Tetragonal Sc4Ge2O from first principles

The starting structure is a calculated one from the Alexandria database (agm001075188).

Method
r2SCAN: meta-GGA DFT (our DFT code), gave the structure
HSE06: hybrid DFT (our DFT code), at the r2SCAN geometry
PBEsol: plane-wave DFT (our DFT code), relaxed for itself
MACE-MPA-0: machine-learned potential, relaxed for itself

Computing times, on virtual CPUs of a shared AMD EPYC server
Method | k-points | One run
r2SCAN (our DFT code) | 9×9×9 | 41 s on 1 CPU
r2SCAN (VASP) | 9×9×9 | not given
PBEsol (our DFT code) | 9×9×9 | 35 s on 1 CPU
r2SCAN+rVV10 (our DFT code) | 9×9×9 | 30 s on 1 CPU
HSE06 (our DFT code) | 9×9×9 | 67 s on 12 CPUs
MACE-MPA-0 | n/a | under 1 s on 1 CPU
One run is the wall time to compute the 7-atom cell from scratch, at fixed geometry with those k-points, plus any analysis of its bands, orbitals and charges, which differs between methods.

HSE06 tends to make a metal's bands too wide and its moments too large, so a GGA is often nearer to measurement. The density of states is a broadened average over interpolated bands, and can be 20% or more from the value at the Fermi level itself.

Structure
Tetragonal, I4/mmm (No. 139), with a = 4.150 Å, c = 14.715 Å
O 2a (0, 0, 0)
Sc 4c (0, 1/2, 0), 4e (0, 0, 0.1729)
Ge 4e (0, 0, 0.3611)

Properties
Formation energy (eV/atom): r2SCAN gives −1.528, PBEsol gives −1.463, MACE-MPA-0 gives −1.443
Volume per atom (Å³): r2SCAN gives 18.10, PBEsol gives 17.63, MACE-MPA-0 gives 18.13
Bulk modulus (GPa): PBEsol gives 104, MACE-MPA-0 gives 80
Density of states at E_F (states/eV per atom): r2SCAN gives 1.02, HSE06 gives 0.83, PBEsol gives 1.05
Shear modulus (GPa): PBEsol gives 53, MACE-MPA-0 gives 49
Debye temperature from elasticity (K): PBEsol gives 434, MACE-MPA-0 gives 416
Highest phonon at Γ (cm⁻¹): PBEsol gives 594, MACE-MPA-0 gives 517

It has no band gap in r2SCAN, and the states at the Fermi level are mainly Sc d. It has none in HSE06 either.

Stability
At 0 K, PBEsol finds no imaginary vibration at the zone centre.